Relaxed structures: MoSe2

One point defect at a time was put into MoSe2: Se vacancy; Mo interstitial. The perfect cell has 24 atoms. Its lattice was held, and the atoms relaxed.

A neutral Mo interstitial in MoSe2 (P63/mmc), 24-atom cell, relaxed in PBE+D3(BJ) (GPAW):
{"group": "P-3m1", "cell": {"a": 6.551, "c": 12.708}, "sites": [["Mo", "1a", 0, 0, 0], ["Mo", "2c", 0, 0, 0.2485], ["Mo", "6i", 0.0152, 0.5076, 0.7475], ["Se", "2d", "1/3", "2/3", 0.6106], ["Se", "2d", "1/3", "2/3", 0.8849], ["Se", "6i", 0.1655, 0.3309, 0.3811], ["Se", "6i", 0.1734, 0.3468, 0.1195]]}
